Relaxed structures: CsHgCl3

A uniaxial stress strained CsHgCl3 along [110]. Positive strain is tensile. The atoms and the rest of the lattice relaxed, so that the only stress is the imposed one.

CsHgCl3 (Pm-3m), -1.5% uniaxial strain along [110], relaxed in PBE (Quantum ESPRESSO):
{"group": "Cmmm", "cell": {"a": 7.523, "b": 7.687, "c": 5.427}, "sites": [["Cl", "2b", 0, 0.5, 0], ["Cl", "4f", 0.25, 0.25, 0.5], ["Cs", "2a", 0, 0, 0], ["Hg", "2c", 0, 0.5, 0.5]]}

CsHgCl3 (Pm-3m), -0.75% uniaxial strain along [110], relaxed in PBE (Quantum ESPRESSO):
{"group": "Cmmm", "cell": {"a": 7.581, "b": 7.662, "c": 5.415}, "sites": [["Cl", "2b", 0, 0.5, 0], ["Cl", "4f", 0.25, 0.25, 0.5], ["Cs", "2a", 0, 0, 0], ["Hg", "2c", 0, 0.5, 0.5]]}

CsHgCl3 (Pm-3m), +0.75% uniaxial strain along [110], relaxed in PBE (Quantum ESPRESSO):
{"group": "Cmmm", "cell": {"a": 7.617, "b": 7.695, "c": 5.39}, "sites": [["Cl", "2b", 0, 0.5, 0], ["Cl", "4f", 0.25, 0.25, 0.5], ["Cs", "2a", 0, 0, 0], ["Hg", "2c", 0, 0.5, 0.5]]}

CsHgCl3 (Pm-3m), +1.5% uniaxial strain along [110], relaxed in PBE (Quantum ESPRESSO):
{"group": "Cmmm", "cell": {"a": 7.593, "b": 7.752, "c": 5.379}, "sites": [["Cl", "2b", 0, 0.5, 0], ["Cl", "4f", 0.25, 0.25, 0.5], ["Cs", "2a", 0, 0, 0], ["Hg", "2c", 0, 0.5, 0.5]]}

CsHgCl3 (Pm-3m), +1.5% uniaxial strain along [110], other dimensions held, relaxed in PBE (Quantum ESPRESSO):
{"group": "Cmmm", "cell": {"a": 7.638, "b": 7.752, "c": 5.401}, "sites": [["Cl", "2b", 0, 0.5, 0], ["Cl", "4f", 0.25, 0.25, 0.5], ["Cs", "2a", 0, 0, 0], ["Hg", "2c", 0, 0.5, 0.5]]}
